Relaxed structures: GaAl2N2P

One point defect at a time was put into GaAl2N2P: N vacancy (next to 1 Al and 3 Ga); P interstitial. The perfect cell has 24 atoms. Its lattice was held, and the atoms relaxed.

GaAl2N2P (P3m1), relaxed in r2SCAN+SOC:
{"group": "P3m1", "cell": {"a": 3.352, "c": 8.433}, "sites": [["Al", "1b", "1/3", "2/3", 0.3678], ["Al", "1c", "2/3", "1/3", 0.9598], ["Ga", "1a", 0, 0, 0.6644], ["N", "1a", 0, 0, 0.4317], ["N", "1c", "2/3", "1/3", 0.7361], ["P", "1b", "1/3", "2/3", 0.0901]]}

A neutral N vacancy (next to 1 Al and 3 Ga) in GaAl2N2P (P3m1), 24-atom cell, relaxed in r2SCAN:
{"group": "P3m1", "cell": {"a": 6.706, "c": 8.43}, "sites": [["Al", "1b", "1/3", "2/3", 0.0903], ["Al", "1c", "2/3", "1/3", 0.6249], ["Al", "3d", 0.1679, 0.3358, 0.6301], ["Al", "3d", 0.3309, 0.1654, 0.0396], ["Ga", "1a", 0, 0, 0.3362], ["Ga", "3d", 0.5, 0, 0.326], ["N", "1a", 0, 0, 0.5711], ["N", "3d", 0.0018, 0.5009, 0.5634], ["N", "3d", 0.3306, 0.1653, 0.2626], ["P", "1c", "2/3", "1/3", 0.9051], ["P", "3d", 0.1753, 0.3507, 0.9141]]}

A neutral N vacancy (next to 1 Al and 3 Ga) in GaAl2N2P (P3m1), 24-atom cell, relaxed in PBEsol:
{"group": "P3m1", "cell": {"a": 6.672, "c": 8.482}, "sites": [["Al", "1a", 0, 0, 0.0956], ["Al", "1b", "1/3", "2/3", 0.6234], ["Al", "3d", 0.3308, 0.1654, 0.6291], ["Al", "3d", 0.5017, 0.0034, 0.0409], ["Ga", "1c", "2/3", "1/3", 0.3363], ["Ga", "3d", 0.1659, 0.3318, 0.3261], ["N", "1c", "2/3", "1/3", 0.571], ["N", "3d", 0.1657, 0.3314, 0.5629], ["N", "3d", 0.5015, 0.003, 0.2633], ["P", "1b", "1/3", "2/3", 0.9036], ["P", "3d", 0.3124, 0.1562, 0.9128]]}

A neutral N vacancy (next to 1 Al and 3 Ga) in GaAl2N2P (P3m1), 24-atom cell, relaxed in r2SCAN+SOC:
{"group": "P3m1", "cell": {"a": 6.705, "c": 8.433}, "sites": [["Al", "1a", 0, 0, 0.0895], ["Al", "1b", "1/3", "2/3", 0.6252], ["Al", "3d", 0.3309, 0.1654, 0.6303], ["Al", "3d", 0.5012, 0.0023, 0.0395], ["Ga", "1c", "2/3", "1/3", 0.3362], ["Ga", "3d", 0.1667, 0.3335, 0.3262], ["N", "1c", "2/3", "1/3", 0.571], ["N", "3d", 0.1658, 0.3315, 0.5634], ["N", "3d", 0.5013, 0.0026, 0.2625], ["P", "1b", "1/3", "2/3", 0.9052], ["P", "3d", 0.3165, 0.1582, 0.9141]]}

A neutral P interstitial in GaAl2N2P (P3m1), 24-atom cell, relaxed in r2SCAN:
25
Lattice="6.7063 0 0 -3.3532 5.8078 0 0 0 8.4298" pbc="T T T"
Al 1.658 2.915 0.268
Al -1.61 3.13 0.37
Al 3.509 5.49 0.458
Al -0.671 5.597 0.722
N 1.621 2.867 2.123
N 4.987 2.795 2.196
N 3.206 5.754 2.262
N 3.349 0.008 2.377
Ga -0.066 1.866 2.714
Ga 3.338 1.922 2.763
Ga -1.797 4.742 2.768
Ga 1.606 4.813 2.802
N -0.002 1.93 4.632
N 3.342 1.972 4.697
N -1.711 4.809 4.718
N 1.676 4.808 4.74
Al 1.673 0.966 5.127
Al -0.016 3.834 5.138
Al 5.038 0.964 5.224
Al 3.328 3.862 5.215
P 3.675 0.39 7.268
P 1.399 1.035 7.427
P 0.096 4.022 7.449
P 3.366 3.703 7.527
P 5.719 1.21 7.578

A neutral P interstitial in GaAl2N2P (P3m1), 24-atom cell, relaxed in PBEsol:
25
Lattice="6.6724 0 0 -3.3362 5.7784 0 0 0 8.4816" pbc="T T T"
Al 1.631 2.881 0.28
Al -1.576 3.128 0.38
Al 3.474 5.425 0.469
Al -0.673 5.606 0.724
N 1.606 2.848 2.145
N 4.964 2.796 2.213
N 3.197 5.709 2.285
N -0.02 5.771 2.405
Ga -0.065 1.852 2.731
Ga 3.314 1.916 2.772
Ga -1.779 4.721 2.815
Ga 1.591 4.773 2.827
N -0.009 1.916 4.658
N 3.328 1.963 4.713
N -1.701 4.784 4.762
N 1.663 4.786 4.774
Al 1.666 0.963 5.142
Al 5.008 0.96 5.234
Al -0.019 3.812 5.174
Al 3.311 3.845 5.251
P 3.67 0.443 7.304
P 1.368 1.009 7.438
P 0.112 4.045 7.486
P 5.728 1.218 7.624
P 3.353 3.63 7.562

A neutral P interstitial in GaAl2N2P (P3m1), 24-atom cell, relaxed in r2SCAN+SOC:
25
Lattice="6.7047 0 0 -3.3524 5.8065 0 0 0 8.4331" pbc="T T T"
Al 1.657 2.914 0.268
Al -1.61 3.13 0.369
Al 3.509 5.489 0.459
Al -0.669 5.595 0.722
N 1.62 2.867 2.124
N 4.986 2.794 2.196
N 3.205 5.752 2.263
N 3.348 0.007 2.379
Ga -0.067 1.866 2.715
Ga 3.336 1.922 2.764
Ga -1.797 4.741 2.769
Ga 1.605 4.812 2.803
N -0.002 1.93 4.634
N 3.341 1.972 4.698
N -1.711 4.808 4.72
N 1.676 4.807 4.742
Al 1.672 0.966 5.129
Al -0.016 3.834 5.14
Al 5.037 0.964 5.226
Al 3.328 3.861 5.217
P 3.676 0.391 7.272
P 1.4 1.033 7.43
P 3.364 3.702 7.53
P 0.096 4.022 7.45
P 5.718 1.208 7.581
